Relaxed structures: LiTlSSe

One point defect at a time was put into LiTlSSe: S vacancy; S-on-Se antisite. The perfect cell has 32 atoms. Its lattice was held, and the atoms relaxed.

LiTlSSe (I212121), relaxed in HSE06:
{"group": "I2_12_12_1", "cell": {"a": 5.806, "b": 5.945, "c": 11.749}, "sites": [["Li", "4c", 0, 0.25, 0.3895], ["S", "4b", 0.25, 0.0031, 0.5], ["Se", "4a", 0.2228, 0.5, 0.25], ["Tl", "4c", 0, 0.25, 0.8752]]}

A neutral S vacancy in LiTlSSe (I212121), 32-atom cell, relaxed in HSE06:
{"group": "C2", "cell": {"a": 11.612, "b": 11.889, "c": 13.106, "beta": 116.3}, "sites": [["Li", "4c", 0.0586, 0.7469, 0.883], ["Li", "4c", 0.0719, 0.2554, 0.8928], ["Li", "4c", 0.0749, 0.5101, 0.3843], ["Li", "4c", 0.0882, 0.9644, 0.36], ["S", "2a", 0, 0.3835, 0], ["S", "2a", 0, 0.8735, 0], ["S", "2b", 0, 0.6231, 0.5], ["S", "4c", 0.2403, 0.375, 0.4948], ["S", "4c", 0.2469, 0.6299, 0.9969], ["Se", "4c", 0.1027, 0.3818, 0.7496], ["Se", "4c", 0.1087, 0.125, 0.2474], ["Se", "4c", 0.1178, 0.8693, 0.7537], ["Se", "4c", 0.1469, 0.6391, 0.2686], ["Tl", "4c", 0.1326, 0.2484, 0.5947], ["Tl", "4c", 0.1891, 0.7484, 0.6224], ["Tl", "4c", 0.1893, 0.5075, 0.1278], ["Tl", "4c", 0.1907, 0.9979, 0.1247]]}

A neutral S vacancy in LiTlSSe (I212121), 32-atom cell, relaxed in PBEsol:
{"group": "C2", "cell": {"a": 11.433, "b": 11.853, "c": 13.069, "beta": 115.94}, "sites": [["Li", "4c", 0.0578, 0.7452, 0.8842], ["Li", "4c", 0.0737, 0.255, 0.895], ["Li", "4c", 0.0754, 0.5107, 0.385], ["Li", "4c", 0.0863, 0.9687, 0.365], ["S", "2a", 0, 0.3817, 0], ["S", "2a", 0, 0.8716, 0], ["S", "2b", 0, 0.621, 0.5], ["S", "4c", 0.2396, 0.3763, 0.4947], ["S", "4c", 0.2466, 0.6305, 0.9959], ["Se", "4c", 0.0981, 0.3817, 0.7497], ["Se", "4c", 0.1032, 0.1257, 0.247], ["Se", "4c", 0.1147, 0.8679, 0.7546], ["Se", "4c", 0.1437, 0.6398, 0.2681], ["Tl", "4c", 0.1325, 0.2482, 0.5961], ["Tl", "4c", 0.19, 0.5069, 0.1284], ["Tl", "4c", 0.1901, 0.748, 0.6235], ["Tl", "4c", 0.1906, 0.9973, 0.1267]]}

A neutral S vacancy in LiTlSSe (I212121), 32-atom cell, relaxed in r2SCAN:
{"group": "C2", "cell": {"a": 11.598, "b": 11.907, "c": 13.145, "beta": 116.18}, "sites": [["Li", "4c", 0.0586, 0.7471, 0.8828], ["Li", "4c", 0.0728, 0.255, 0.8932], ["Li", "4c", 0.0745, 0.51, 0.3841], ["Li", "4c", 0.0871, 0.9666, 0.3621], ["S", "2a", 0, 0.3812, 0], ["S", "2a", 0, 0.8722, 0], ["S", "2b", 0, 0.6215, 0.5], ["S", "4c", 0.2399, 0.3761, 0.4952], ["S", "4c", 0.2463, 0.6307, 0.9962], ["Se", "4c", 0.1014, 0.3816, 0.7497], ["Se", "4c", 0.1062, 0.1254, 0.2474], ["Se", "4c", 0.1168, 0.8695, 0.7534], ["Se", "4c", 0.144, 0.6394, 0.2675], ["Tl", "4c", 0.1328, 0.2469, 0.5955], ["Tl", "4c", 0.1886, 0.5072, 0.1276], ["Tl", "4c", 0.1897, 0.7483, 0.6223], ["Tl", "4c", 0.1905, 0.9977, 0.1255]]}

A neutral S-on-Se antisite in LiTlSSe (I212121), 32-atom cell, relaxed in HSE06:
32
Lattice="-5.8061 -5.9447 0 -5.8061 5.9447 0 -5.8061 0 -11.7495" pbc="T T T"
S -13.048 -2.943 -11.726
S -15.975 0.012 -11.729
S -10.176 -0.034 -11.731
S -13.082 2.998 -11.741
Li -11.617 4.464 -10.449
Li -11.541 -1.567 -10.35
Tl -14.526 1.507 -10.256
Tl -8.714 1.485 -10.292
S -10.221 -2.972 -8.812
Se -12.915 0.001 -8.809
Se -7.109 -0.001 -8.815
Se -10.32 2.972 -8.812
Tl -8.72 -1.507 -7.368
Li -5.735 1.567 -7.275
Tl -8.714 4.459 -7.333
Li -11.617 1.481 -7.175
S -7.276 -2.998 -5.884
S -10.169 -0.012 -5.895
S -4.37 0.034 -5.894
S -7.241 2.943 -5.898
Li -8.726 -4.46 -4.568
Li -8.711 1.477 -4.605
Tl -11.617 -1.503 -4.405
Tl -5.827 -1.471 -4.429
Se -10.016 2.978 -2.967
Se -10.016 -2.978 -2.908
Se -7.434 0 -2.937
Se -1.607 0 -2.937
Tl -5.811 -4.442 -1.47
Tl -5.827 1.471 -1.445
Li -8.711 -1.477 -1.269
Li -2.92 -1.485 -1.307

A neutral S-on-Se antisite in LiTlSSe (I212121), 32-atom cell, relaxed in PBEsol:
32
Lattice="-5.7164 -5.9264 0 -5.7164 5.9264 0 -5.7164 0 -11.7526" pbc="T T T"
S -12.845 -2.914 -11.728
S -10.026 -0.052 -11.731
S -15.728 -0.002 -11.734
S -12.879 3.009 -11.747
Li -11.436 4.45 -10.468
Li -11.359 -1.568 -10.362
Tl -8.58 1.48 -10.283
Tl -14.294 1.5 -10.249
S -10.096 -2.963 -8.814
Se -12.665 -0.001 -8.811
Se -6.949 0.001 -8.818
Se -10.209 2.963 -8.814
Tl -8.578 -1.5 -7.379
Li -5.642 1.568 -7.267
Tl -8.58 4.446 -7.346
Li -11.436 1.476 -7.161
S -7.163 -3.009 -5.882
S -10.012 0.002 -5.895
S -4.31 0.052 -5.898
S -7.129 2.914 -5.901
Li -8.596 -4.447 -4.584
Li -8.578 1.472 -4.623
Tl -11.44 -1.501 -4.392
Tl -5.739 -1.465 -4.417
Se -9.812 2.969 -2.969
Se -9.812 -2.969 -2.907
Se -7.372 0 -2.938
Se -1.632 0 -2.938
Tl -5.723 -4.425 -1.484
Tl -5.739 1.465 -1.46
Li -8.578 -1.472 -1.253
Li -2.88 -1.479 -1.292

A neutral S-on-Se antisite in LiTlSSe (I212121), 32-atom cell, relaxed in r2SCAN:
32
Lattice="-5.7989 -5.9536 0 -5.7989 5.9536 0 -5.7989 0 -11.7971" pbc="T T T"
S -13.03 -2.931 -11.773
S -10.165 -0.05 -11.777
S -15.954 -0.003 -11.778
S -13.066 3.019 -11.789
Li -11.602 4.471 -10.492
Li -11.527 -1.569 -10.392
Tl -14.506 1.508 -10.295
Tl -8.703 1.488 -10.331
Se -7.08 0.001 -8.851
S -10.227 -2.977 -8.848
Se -12.879 -0.001 -8.845
Se -10.327 2.977 -8.848
Tl -8.707 -1.508 -7.401
Tl -8.703 4.466 -7.365
Li -5.728 1.569 -7.304
Li -11.602 1.483 -7.204
S -7.267 -3.019 -5.907
S -10.155 0.003 -5.918
S -4.366 0.05 -5.918
S -7.231 2.931 -5.923
Li -8.716 -4.466 -4.586
Li -8.699 1.48 -4.625
Tl -11.602 -1.506 -4.418
Tl -5.821 -1.472 -4.444
Se -9.984 2.983 -2.981
Se -9.984 -2.983 -2.918
Se -7.446 0 -2.949
Se -1.625 0 -2.949
Tl -5.804 -4.447 -1.48
Tl -5.821 1.472 -1.454
Li -8.699 -1.48 -1.274
Li -2.917 -1.487 -1.313
